Relaxed structures: NiAgAl2

In NiAgAl2, every Ag atom was replaced by Co or Rh. Each began in the structure of NiAgAl2, and the atoms and the lattice relaxed within its symmetry.

NiAgAl2 (Fm-3m), relaxed in SCAN (VASP):
{"group": "Fm-3m", "cell": {"a": 6.006}, "sites": [["Ag", "4a", 0, 0, 0], ["Al", "8c", 0.25, 0.25, 0.25], ["Ni", "4b", 0, 0, 0.5]]}

NiAgAl2 (Fm-3m), relaxed in AM05 (SIESTA):
{"group": "Fm-3m", "cell": {"a": 6.039}, "sites": [["Ag", "4a", 0, 0, 0], ["Al", "8c", 0.25, 0.25, 0.25], ["Ni", "4b", 0, 0, 0.5]]}

CoNiAl2 (Fm-3m), spin-polarized, relaxed in r2SCAN (our DFT code):
{"group": "Fm-3m", "cell": {"a": 5.721}, "sites": [["Al", "8c", 0.25, 0.25, 0.25], ["Co", "4a", 0, 0, 0], ["Ni", "4b", 0, 0, 0.5]]}

CoNiAl2 (Fm-3m), spin-polarized, relaxed in PBEsol (Quantum ESPRESSO):
{"group": "Fm-3m", "cell": {"a": 5.69}, "sites": [["Al", "8c", 0.25, 0.25, 0.25], ["Co", "4a", 0, 0, 0], ["Ni", "4b", 0, 0, 0.5]]}

CoNiAl2 (Fm-3m), spin-polarized, relaxed in GAM (VASP):
{"group": "Fm-3m", "cell": {"a": 5.749}, "sites": [["Al", "8c", 0.25, 0.25, 0.25], ["Co", "4a", 0, 0, 0], ["Ni", "4b", 0, 0, 0.5]]}

CoNiAl2 (Fm-3m), spin-polarized, relaxed in SCAN (VASP):
{"group": "Fm-3m", "cell": {"a": 5.699}, "sites": [["Al", "8c", 0.25, 0.25, 0.25], ["Co", "4a", 0, 0, 0], ["Ni", "4b", 0, 0, 0.5]]}

CoNiAl2 (Fm-3m), spin-polarized, relaxed in HSE06 (our DFT code):
{"group": "Fm-3m", "cell": {"a": 5.754}, "sites": [["Al", "8c", 0.25, 0.25, 0.25], ["Co", "4a", 0, 0, 0], ["Ni", "4b", 0, 0, 0.5]]}

CoNiAl2 (Fm-3m), spin-polarized, relaxed in AM05 (SIESTA):
{"group": "Fm-3m", "cell": {"a": 5.698}, "sites": [["Al", "8c", 0.25, 0.25, 0.25], ["Co", "4a", 0, 0, 0], ["Ni", "4b", 0, 0, 0.5]]}

NiRhAl2 (Fm-3m), relaxed in GAM (VASP):
{"group": "Fm-3m", "cell": {"a": 5.914}, "sites": [["Al", "8c", 0.25, 0.25, 0.25], ["Ni", "4b", 0, 0, 0.5], ["Rh", "4a", 0, 0, 0]]}

NiRhAl2 (Fm-3m), relaxed in LDA (ABINIT):
{"group": "Fm-3m", "cell": {"a": 5.801}, "sites": [["Al", "8c", 0.25, 0.25, 0.25], ["Ni", "4b", 0, 0, 0.5], ["Rh", "4a", 0, 0, 0]]}

NiRhAl2 (Fm-3m), relaxed in SCAN (VASP):
{"group": "Fm-3m", "cell": {"a": 5.828}, "sites": [["Al", "8c", 0.25, 0.25, 0.25], ["Ni", "4b", 0, 0, 0.5], ["Rh", "4a", 0, 0, 0]]}

NiRhAl2 (Fm-3m), relaxed in AM05 (SIESTA):
{"group": "Fm-3m", "cell": {"a": 5.867}, "sites": [["Al", "8c", 0.25, 0.25, 0.25], ["Ni", "4b", 0, 0, 0.5], ["Rh", "4a", 0, 0, 0]]}

CoNiAl2 (Fm-3m), held on the lattice of NiAgAl2, spin-polarized, relaxed in r2SCAN (our DFT code):
{"group": "Fm-3m", "cell": {"a": 6.048}, "sites": [["Al", "8c", 0.25, 0.25, 0.25], ["Co", "4a", 0, 0, 0], ["Ni", "4b", 0, 0, 0.5]]}

CoNiAl2 (Fm-3m), held on the lattice of NiAgAl2, spin-polarized, relaxed in PBEsol (Quantum ESPRESSO):
{"group": "Fm-3m", "cell": {"a": 6.036}, "sites": [["Al", "8c", 0.25, 0.25, 0.25], ["Co", "4a", 0, 0, 0], ["Ni", "4b", 0, 0, 0.5]]}

CoNiAl2 (Fm-3m), held on the lattice of NiAgAl2, spin-polarized, relaxed in GAM (VASP):
{"group": "Fm-3m", "cell": {"a": 6.121}, "sites": [["Al", "8c", 0.25, 0.25, 0.25], ["Co", "4a", 0, 0, 0], ["Ni", "4b", 0, 0, 0.5]]}

CoNiAl2 (Fm-3m), held on the lattice of NiAgAl2, spin-polarized, relaxed in SCAN (VASP):
{"group": "Fm-3m", "cell": {"a": 6.006}, "sites": [["Al", "8c", 0.25, 0.25, 0.25], ["Co", "4a", 0, 0, 0], ["Ni", "4b", 0, 0, 0.5]]}

CoNiAl2 (Fm-3m), held on the lattice of NiAgAl2, spin-polarized, relaxed in HSE06 (our DFT code):
{"group": "Fm-3m", "cell": {"a": 6.061}, "sites": [["Al", "8c", 0.25, 0.25, 0.25], ["Co", "4a", 0, 0, 0], ["Ni", "4b", 0, 0, 0.5]]}

CoNiAl2 (Fm-3m), held on the lattice of NiAgAl2, spin-polarized, relaxed in AM05 (SIESTA):
{"group": "Fm-3m", "cell": {"a": 6.038}, "sites": [["Al", "8c", 0.25, 0.25, 0.25], ["Co", "4a", 0, 0, 0], ["Ni", "4b", 0, 0, 0.5]]}
